Relaxed structures: GaAlPAs

Biaxial strain was applied to GaAlPAs in the (001) plane. Positive strain is tensile. Indices refer to the conventional cell of the ordered crystal (Pmm2). On the tetragonal axes of the simpler crystal in which P and As aren't told apart, (001) is of the type {001}. The atoms and the rest of the lattice relaxed, so that the only stress is the imposed one.

GaAlPAs (Pmm2), relaxed in PBEsol (VASP):
{"group": "Pmm2", "cell": {"a": 3.937, "b": 3.938, "c": 16.654}, "sites": [["Al", "1d", 0.5, 0.5, 0.1717], ["Al", "1d", 0.5, 0.5, 0.493], ["Al", "1d", 0.5, 0.5, 0.8384], ["As", "1b", 0, 0.5, 0.0853], ["As", "1b", 0, 0.5, 0.7519], ["As", "1c", 0.5, 0, 0.5794], ["Ga", "1a", 0, 0, 0.3324], ["Ga", "1a", 0, 0, 0.6657], ["Ga", "1a", 0, 0, 0.999], ["P", "1b", 0, 0.5, 0.4127], ["P", "1c", 0.5, 0, 0.252], ["P", "1c", 0.5, 0, 0.9187]]}

GaAlPAs (Pmm2), relaxed in LDA (SIESTA):
{"group": "Pmm2", "cell": {"a": 3.922, "b": 3.923, "c": 16.591}, "sites": [["Al", "1d", 0.5, 0.5, 0.1716], ["Al", "1d", 0.5, 0.5, 0.4931], ["Al", "1d", 0.5, 0.5, 0.8383], ["As", "1b", 0, 0.5, 0.0855], ["As", "1b", 0, 0.5, 0.7521], ["As", "1c", 0.5, 0, 0.5792], ["Ga", "1a", 0, 0, 0.3323], ["Ga", "1a", 0, 0, 0.6657], ["Ga", "1a", 0, 0, 0.999], ["P", "1b", 0, 0.5, 0.4129], ["P", "1c", 0.5, 0, 0.2517], ["P", "1c", 0.5, 0, 0.9185]]}

GaAlPAs (Pmm2), -0.5% biaxial strain in the (001) plane, relaxed in PBEsol (VASP):
{"group": "Pmm2", "cell": {"a": 3.917, "b": 3.918, "c": 16.734}, "sites": [["Al", "1d", 0.5, 0.5, 0.1717], ["Al", "1d", 0.5, 0.5, 0.493], ["Al", "1d", 0.5, 0.5, 0.8383], ["As", "1b", 0, 0.5, 0.0852], ["As", "1b", 0, 0.5, 0.7518], ["As", "1c", 0.5, 0, 0.5795], ["Ga", "1a", 0, 0, 0.3324], ["Ga", "1a", 0, 0, 0.6657], ["Ga", "1a", 0, 0, 0.999], ["P", "1b", 0, 0.5, 0.4127], ["P", "1c", 0.5, 0, 0.252], ["P", "1c", 0.5, 0, 0.9187]]}

GaAlPAs (Pmm2), -0.5% biaxial strain in the (001) plane, relaxed in LDA (SIESTA):
{"group": "Pmm2", "cell": {"a": 3.903, "b": 3.904, "c": 16.67}, "sites": [["Al", "1d", 0.5, 0.5, 0.1716], ["Al", "1d", 0.5, 0.5, 0.4931], ["Al", "1d", 0.5, 0.5, 0.8383], ["As", "1b", 0, 0.5, 0.0854], ["As", "1b", 0, 0.5, 0.752], ["As", "1c", 0.5, 0, 0.5793], ["Ga", "1a", 0, 0, 0.3324], ["Ga", "1a", 0, 0, 0.6657], ["Ga", "1a", 0, 0, 0.999], ["P", "1b", 0, 0.5, 0.4129], ["P", "1c", 0.5, 0, 0.2518], ["P", "1c", 0.5, 0, 0.9185]]}

GaAlPAs (Pmm2), +0.5% biaxial strain in the (001) plane, relaxed in PBEsol (VASP):
{"group": "Pmm2", "cell": {"a": 3.956, "b": 3.957, "c": 16.573}, "sites": [["Al", "1d", 0.5, 0.5, 0.1717], ["Al", "1d", 0.5, 0.5, 0.4929], ["Al", "1d", 0.5, 0.5, 0.8384], ["As", "1b", 0, 0.5, 0.0854], ["As", "1b", 0, 0.5, 0.7519], ["As", "1c", 0.5, 0, 0.5793], ["Ga", "1a", 0, 0, 0.3323], ["Ga", "1a", 0, 0, 0.6657], ["Ga", "1a", 0, 0, 0.999], ["P", "1b", 0, 0.5, 0.4127], ["P", "1c", 0.5, 0, 0.2519], ["P", "1c", 0.5, 0, 0.9186]]}

GaAlPAs (Pmm2), +0.5% biaxial strain in the (001) plane, relaxed in LDA (SIESTA):
{"group": "Pmm2", "cell": {"a": 3.942, "b": 3.943, "c": 16.511}, "sites": [["Al", "1d", 0.5, 0.5, 0.1716], ["Al", "1d", 0.5, 0.5, 0.493], ["Al", "1d", 0.5, 0.5, 0.8383], ["As", "1b", 0, 0.5, 0.0855], ["As", "1b", 0, 0.5, 0.7521], ["As", "1c", 0.5, 0, 0.5792], ["Ga", "1a", 0, 0, 0.3323], ["Ga", "1a", 0, 0, 0.6657], ["Ga", "1a", 0, 0, 0.999], ["P", "1b", 0, 0.5, 0.4129], ["P", "1c", 0.5, 0, 0.2517], ["P", "1c", 0.5, 0, 0.9184]]}

GaAlPAs (Pmm2), +1% biaxial strain in the (001) plane, relaxed in PBEsol (VASP):
{"group": "Pmm2", "cell": {"a": 3.976, "b": 3.977, "c": 16.491}, "sites": [["Al", "1d", 0.5, 0.5, 0.1718], ["Al", "1d", 0.5, 0.5, 0.4929], ["Al", "1d", 0.5, 0.5, 0.8384], ["As", "1b", 0, 0.5, 0.0854], ["As", "1b", 0, 0.5, 0.752], ["As", "1c", 0.5, 0, 0.5793], ["Ga", "1a", 0, 0, 0.3323], ["Ga", "1a", 0, 0, 0.6657], ["Ga", "1a", 0, 0, 0.9991], ["P", "1b", 0, 0.5, 0.4127], ["P", "1c", 0.5, 0, 0.2519], ["P", "1c", 0.5, 0, 0.9186]]}

GaAlPAs (Pmm2), +1% biaxial strain in the (001) plane, relaxed in LDA (SIESTA):
{"group": "Pmm2", "cell": {"a": 3.962, "b": 3.963, "c": 16.43}, "sites": [["Al", "1d", 0.5, 0.5, 0.1717], ["Al", "1d", 0.5, 0.5, 0.493], ["Al", "1d", 0.5, 0.5, 0.8384], ["As", "1b", 0, 0.5, 0.0856], ["As", "1b", 0, 0.5, 0.7522], ["As", "1c", 0.5, 0, 0.5791], ["Ga", "1a", 0, 0, 0.3323], ["Ga", "1a", 0, 0, 0.6657], ["Ga", "1a", 0, 0, 0.9991], ["P", "1b", 0, 0.5, 0.413], ["P", "1c", 0.5, 0, 0.2517], ["P", "1c", 0.5, 0, 0.9184]]}

GaAlPAs (Pmm2), +1% biaxial strain in the (001) plane, other dimensions held, relaxed in PBEsol (VASP):
{"group": "Pmm2", "cell": {"a": 3.976, "b": 3.977, "c": 16.654}, "sites": [["Al", "1d", 0.5, 0.5, 0.1717], ["Al", "1d", 0.5, 0.5, 0.4929], ["Al", "1d", 0.5, 0.5, 0.8384], ["As", "1b", 0, 0.5, 0.0854], ["As", "1b", 0, 0.5, 0.7519], ["As", "1c", 0.5, 0, 0.5793], ["Ga", "1a", 0, 0, 0.3323], ["Ga", "1a", 0, 0, 0.6657], ["Ga", "1a", 0, 0, 0.9991], ["P", "1b", 0, 0.5, 0.4127], ["P", "1c", 0.5, 0, 0.2519], ["P", "1c", 0.5, 0, 0.9186]]}

GaAlPAs (Pmm2), +1% biaxial strain in the (001) plane, other dimensions held, relaxed in LDA (SIESTA):
{"group": "Pmm2", "cell": {"a": 3.962, "b": 3.963, "c": 16.591}, "sites": [["Al", "1d", 0.5, 0.5, 0.1716], ["Al", "1d", 0.5, 0.5, 0.4931], ["Al", "1d", 0.5, 0.5, 0.8383], ["As", "1b", 0, 0.5, 0.0855], ["As", "1b", 0, 0.5, 0.7521], ["As", "1c", 0.5, 0, 0.5792], ["Ga", "1a", 0, 0, 0.3323], ["Ga", "1a", 0, 0, 0.6657], ["Ga", "1a", 0, 0, 0.9991], ["P", "1b", 0, 0.5, 0.413], ["P", "1c", 0.5, 0, 0.2517], ["P", "1c", 0.5, 0, 0.9184]]}
